Relaxed structures: Rb3TeF

In Rb3TeF, a fraction x of the Te atoms was replaced by S. Every composition used one cell of 10 atoms with 2 of these sites, and the atoms and the lattice relaxed.

Rb3TeF (Pm-3m), relaxed in HSE06 (VASP):
{"group": "Pm-3m", "cell": {"a": 5.558}, "sites": [["F", "1b", 0.5, 0.5, 0.5], ["Rb", "3c", 0, 0.5, 0.5], ["Te", "1a", 0, 0, 0]]}

Rb3TeF (Pm-3m), relaxed in PBEsol (VASP):
{"group": "Pm-3m", "cell": {"a": 5.472}, "sites": [["F", "1b", 0.5, 0.5, 0.5], ["Rb", "3c", 0, 0.5, 0.5], ["Te", "1a", 0, 0, 0]]}

Rb3TeF (Pm-3m), relaxed in LDA (GPAW):
{"group": "Pm-3m", "cell": {"a": 5.345}, "sites": [["F", "1b", 0.5, 0.5, 0.5], ["Rb", "3c", 0, 0.5, 0.5], ["Te", "1a", 0, 0, 0]]}

Rb3TeF (Pm-3m), relaxed in B3PW91 (VASP):
{"group": "Pm-3m", "cell": {"a": 5.584}, "sites": [["F", "1b", 0.5, 0.5, 0.5], ["Rb", "3c", 0, 0.5, 0.5], ["Te", "1a", 0, 0, 0]]}

Rb6TeSF2 (Fm-3m), unstable to distortion according to a learned potential, relaxed in PBEsol (VASP):
{"group": "Fm-3m", "cell": {"a": 10.752}, "sites": [["F", "8c", 0.25, 0.25, 0.25], ["Rb", "24d", 0, 0.25, 0.25], ["S", "4a", 0, 0, 0], ["Te", "4b", 0, 0, 0.5]]}

Rb6TeSF2 (Fm-3m), unstable to distortion according to a learned potential, relaxed in r2SCAN (VASP):
{"group": "Fm-3m", "cell": {"a": 10.844}, "sites": [["F", "8c", 0.25, 0.25, 0.25], ["Rb", "24d", 0, 0.25, 0.25], ["S", "4a", 0, 0, 0], ["Te", "4b", 0, 0, 0.5]]}

Rb6TeSF2 (Fm-3m), unstable to distortion according to a learned potential, relaxed in LDA (GPAW):
{"group": "Fm-3m", "cell": {"a": 10.504}, "sites": [["F", "8c", 0.25, 0.25, 0.25], ["Rb", "24d", 0, 0.25, 0.25], ["S", "4a", 0, 0, 0], ["Te", "4b", 0, 0, 0.5]]}

Rb6TeSF2 (Fm-3m), unstable to distortion according to a learned potential, relaxed in B3PW91 (VASP):
{"group": "Fm-3m", "cell": {"a": 10.958}, "sites": [["F", "8c", 0.25, 0.25, 0.25], ["Rb", "24d", 0, 0.25, 0.25], ["S", "4a", 0, 0, 0], ["Te", "4b", 0, 0, 0.5]]}

Rb3SF (Pm-3m), relaxed in HSE06 (VASP):
{"group": "Pm-3m", "cell": {"a": 5.338}, "sites": [["F", "1b", 0.5, 0.5, 0.5], ["Rb", "3c", 0, 0.5, 0.5], ["S", "1a", 0, 0, 0]]}

Rb3SF (Pm-3m), relaxed in PBEsol (VASP):
{"group": "Pm-3m", "cell": {"a": 5.267}, "sites": [["F", "1b", 0.5, 0.5, 0.5], ["Rb", "3c", 0, 0.5, 0.5], ["S", "1a", 0, 0, 0]]}

Rb3SF (Pm-3m), relaxed in r2SCAN (VASP):
{"group": "Pm-3m", "cell": {"a": 5.305}, "sites": [["F", "1b", 0.5, 0.5, 0.5], ["Rb", "3c", 0, 0.5, 0.5], ["S", "1a", 0, 0, 0]]}
